Relaxed structures: MnTe

In MnTe, every Mn atom was replaced by Ge or La. Each began in the structure of MnTe, and the atoms and the lattice relaxed within its symmetry.

MnTe (Fm-3m), spin-polarized, not the ground state, relaxed in PBEsol (GPAW):
{"group": "Fm-3m", "cell": {"a": 5.578}, "sites": [["Mn", "4a", 0, 0, 0], ["Te", "4b", 0, 0, 0.5]]}

GeTe (Fm-3m), held on the lattice of MnTe, relaxed in PBEsol (GPAW):
{"group": "Fm-3m", "cell": {"a": 5.578}, "sites": [["Ge", "4a", 0, 0, 0], ["Te", "4b", 0, 0, 0.5]]}
